Relaxed structures: TaPtSe2Te2

One point defect at a time was put into TaPtSe2Te2: Se vacancy; Se-on-Pt antisite. The perfect cell has 24 atoms. Its lattice was held, and the atoms relaxed.

A neutral Se vacancy in TaPtSe2Te2 (P-3m1), 24-atom cell, relaxed in r2SCAN+rVV10:
{"group": "P3m1", "cell": {"a": 7.423, "c": 12.345}, "sites": [["Pt", "1c", "2/3", "1/3", 0.5004], ["Pt", "3d", 0.1684, 0.3368, 0.5038], ["Se", "1b", "1/3", "2/3", 0.6123], ["Se", "3d", 0.0019, 0.5009, 0.3952], ["Se", "3d", 0.3289, 0.1645, 0.6037], ["Ta", "1c", "2/3", "1/3", 0.9976], ["Ta", "3d", 0.1658, 0.3315, 0.9993], ["Te", "1a", 0, 0, 0.8534], ["Te", "1b", "1/3", "2/3", 0.1438], ["Te", "3d", 0.0022, 0.5011, 0.8535], ["Te", "3d", 0.3339, 0.1669, 0.1451]]}

A neutral Se vacancy in TaPtSe2Te2 (P-3m1), 24-atom cell, relaxed in rVV10:
{"group": "P3m1", "cell": {"a": 7.57, "c": 12.244}, "sites": [["Pt", "1c", "2/3", "1/3", 0.4988], ["Pt", "3d", 0.168, 0.3359, 0.5024], ["Se", "1b", "1/3", "2/3", 0.6156], ["Se", "3d", 0.0025, 0.5013, 0.3909], ["Se", "3d", 0.3286, 0.1643, 0.605], ["Ta", "1c", "2/3", "1/3", 0.9982], ["Ta", "3d", 0.1649, 0.3298, 0.0004], ["Te", "1a", 0, 0, 0.8506], ["Te", "1b", "1/3", "2/3", 0.1469], ["Te", "3d", 0.0028, 0.5014, 0.8517], ["Te", "3d", 0.3342, 0.1671, 0.1493]]}

A neutral Se-on-Pt antisite in TaPtSe2Te2 (P-3m1), 24-atom cell, relaxed in r2SCAN+rVV10:
{"group": "P-3m1", "cell": {"a": 7.423, "c": 12.345}, "sites": [["Pt", "3f", 0, 0.5, 0.5], ["Se", "1b", 0, 0, 0.5], ["Se", "2d", "1/3", "2/3", 0.3936], ["Se", "6i", 0.1749, 0.3498, 0.6138], ["Ta", "1a", 0, 0, 0], ["Ta", "3e", 0, 0.5, 0], ["Te", "2d", "1/3", "2/3", 0.8561], ["Te", "6i", 0.1667, 0.3334, 0.1453]]}

A neutral Se-on-Pt antisite in TaPtSe2Te2 (P-3m1), 24-atom cell, relaxed in rVV10:
{"group": "P-3m1", "cell": {"a": 7.57, "c": 12.244}, "sites": [["Pt", "3f", 0, 0.5, 0.5], ["Se", "1b", 0, 0, 0.5], ["Se", "2d", "1/3", "2/3", 0.3904], ["Se", "6i", 0.1749, 0.3498, 0.617], ["Ta", "1a", 0, 0, 0], ["Ta", "3e", 0, 0.5, 0], ["Te", "2d", "1/3", "2/3", 0.8533], ["Te", "6i", 0.1667, 0.3334, 0.1483]]}
